Relaxed structures: TaNb2Al9

In TaNb2Al9, every Ta atom was replaced by Ti, Mo or W. Each began in the structure of TaNb2Al9, and the atoms and the lattice relaxed within its symmetry.

TaNb2Al9 (Fmmm), relaxed in PBEsol (our DFT code):
{"group": "Fmmm", "cell": {"a": 5.41, "b": 8.544, "c": 16.229}, "sites": [["Al", "4a", 0, 0, 0], ["Al", "8f", 0.25, 0.25, 0.25], ["Al", "8i", 0, 0, 0.3331], ["Al", "16j", 0.25, 0.25, 0.0832], ["Nb", "8i", 0, 0, 0.1668], ["Ta", "4b", 0, 0, 0.5]]}

TaNb2Al9 (Fmmm), relaxed in WC (GPAW):
{"group": "Fmmm", "cell": {"a": 5.418, "b": 8.559, "c": 16.253}, "sites": [["Al", "4a", 0, 0, 0], ["Al", "8f", 0.25, 0.25, 0.25], ["Al", "8i", 0, 0, 0.333], ["Al", "16j", 0.25, 0.25, 0.0833], ["Nb", "8i", 0, 0, 0.1668], ["Ta", "4b", 0, 0, 0.5]]}

TaNb2Al9 (Fmmm), relaxed in OFR2 (VASP):
{"group": "Fmmm", "cell": {"a": 5.405, "b": 8.523, "c": 16.214}, "sites": [["Al", "4a", 0, 0, 0], ["Al", "8f", 0.25, 0.25, 0.25], ["Al", "8i", 0, 0, 0.3331], ["Al", "16j", 0.25, 0.25, 0.0833], ["Nb", "8i", 0, 0, 0.1668], ["Ta", "4b", 0, 0, 0.5]]}

TaNb2Al9 (Fmmm), relaxed in r2SCAN+SOC (our DFT code):
{"group": "Fmmm", "cell": {"a": 5.423, "b": 8.549, "c": 16.269}, "sites": [["Al", "4a", 0, 0, 0], ["Al", "8f", 0.25, 0.25, 0.25], ["Al", "8i", 0, 0, 0.3332], ["Al", "16j", 0.25, 0.25, 0.0832], ["Nb", "8i", 0, 0, 0.1668], ["Ta", "4b", 0, 0, 0.5]]}

TaNb2Al9 (Fmmm), relaxed in HSE06 (our DFT code):
{"group": "Fmmm", "cell": {"a": 5.417, "b": 8.565, "c": 16.249}, "sites": [["Al", "4a", 0, 0, 0], ["Al", "8f", 0.25, 0.25, 0.25], ["Al", "8i", 0, 0, 0.333], ["Al", "16j", 0.25, 0.25, 0.0832], ["Nb", "8i", 0, 0, 0.1668], ["Ta", "4b", 0, 0, 0.5]]}

TiNb2Al9 (Fmmm), relaxed in r2SCAN+SOC (our DFT code):
{"group": "Fmmm", "cell": {"a": 5.418, "b": 8.583, "c": 16.244}, "sites": [["Al", "4a", 0, 0, 0], ["Al", "8f", 0.25, 0.25, 0.25], ["Al", "8i", 0, 0, 0.3348], ["Al", "16j", 0.25, 0.25, 0.0831], ["Nb", "8i", 0, 0, 0.1672], ["Ti", "4b", 0, 0, 0.5]]}

MoNb2Al9 (Fmmm), relaxed in PBEsol (our DFT code):
{"group": "Fmmm", "cell": {"a": 5.385, "b": 8.48, "c": 16.152}, "sites": [["Al", "4a", 0, 0, 0], ["Al", "8f", 0.25, 0.25, 0.25], ["Al", "8i", 0, 0, 0.3344], ["Al", "16j", 0.25, 0.25, 0.0829], ["Mo", "4b", 0, 0, 0.5], ["Nb", "8i", 0, 0, 0.1663]]}

MoNb2Al9 (Fmmm), relaxed in r2SCAN+SOC (our DFT code):
{"group": "Fmmm", "cell": {"a": 5.399, "b": 8.485, "c": 16.193}, "sites": [["Al", "4a", 0, 0, 0], ["Al", "8f", 0.25, 0.25, 0.25], ["Al", "8i", 0, 0, 0.3343], ["Al", "16j", 0.25, 0.25, 0.0829], ["Mo", "4b", 0, 0, 0.5], ["Nb", "8i", 0, 0, 0.166]]}

MoNb2Al9 (Fmmm), relaxed in HSE06 (our DFT code):
{"group": "Fmmm", "cell": {"a": 5.388, "b": 8.492, "c": 16.163}, "sites": [["Al", "4a", 0, 0, 0], ["Al", "8f", 0.25, 0.25, 0.25], ["Al", "8i", 0, 0, 0.3342], ["Al", "16j", 0.25, 0.25, 0.0829], ["Mo", "4b", 0, 0, 0.5], ["Nb", "8i", 0, 0, 0.1655]]}

WNb2Al9 (Fmmm), relaxed in PBEsol (our DFT code):
{"group": "Fmmm", "cell": {"a": 5.39, "b": 8.459, "c": 16.167}, "sites": [["Al", "4a", 0, 0, 0], ["Al", "8f", 0.25, 0.25, 0.25], ["Al", "8i", 0, 0, 0.3341], ["Al", "16j", 0.25, 0.25, 0.0829], ["Nb", "8i", 0, 0, 0.1665], ["W", "4b", 0, 0, 0.5]]}

WNb2Al9 (Fmmm), relaxed in WC (GPAW):
{"group": "Fmmm", "cell": {"a": 5.398, "b": 8.472, "c": 16.191}, "sites": [["Al", "4a", 0, 0, 0], ["Al", "8f", 0.25, 0.25, 0.25], ["Al", "8i", 0, 0, 0.3341], ["Al", "16j", 0.25, 0.25, 0.0829], ["Nb", "8i", 0, 0, 0.1665], ["W", "4b", 0, 0, 0.5]]}

WNb2Al9 (Fmmm), relaxed in OFR2 (VASP):
{"group": "Fmmm", "cell": {"a": 5.385, "b": 8.436, "c": 16.149}, "sites": [["Al", "4a", 0, 0, 0], ["Al", "8f", 0.25, 0.25, 0.25], ["Al", "8i", 0, 0, 0.3341], ["Al", "16j", 0.25, 0.25, 0.0829], ["Nb", "8i", 0, 0, 0.1663], ["W", "4b", 0, 0, 0.5]]}

WNb2Al9 (Fmmm), relaxed in r2SCAN+SOC (our DFT code):
{"group": "Fmmm", "cell": {"a": 5.403, "b": 8.459, "c": 16.204}, "sites": [["Al", "4a", 0, 0, 0], ["Al", "8f", 0.25, 0.25, 0.25], ["Al", "8i", 0, 0, 0.3341], ["Al", "16j", 0.25, 0.25, 0.0828], ["Nb", "8i", 0, 0, 0.1662], ["W", "4b", 0, 0, 0.5]]}

WNb2Al9 (Fmmm), relaxed in HSE06 (our DFT code):
{"group": "Fmmm", "cell": {"a": 5.393, "b": 8.474, "c": 16.176}, "sites": [["Al", "4a", 0, 0, 0], ["Al", "8f", 0.25, 0.25, 0.25], ["Al", "8i", 0, 0, 0.3338], ["Al", "16j", 0.25, 0.25, 0.0829], ["Nb", "8i", 0, 0, 0.1657], ["W", "4b", 0, 0, 0.5]]}
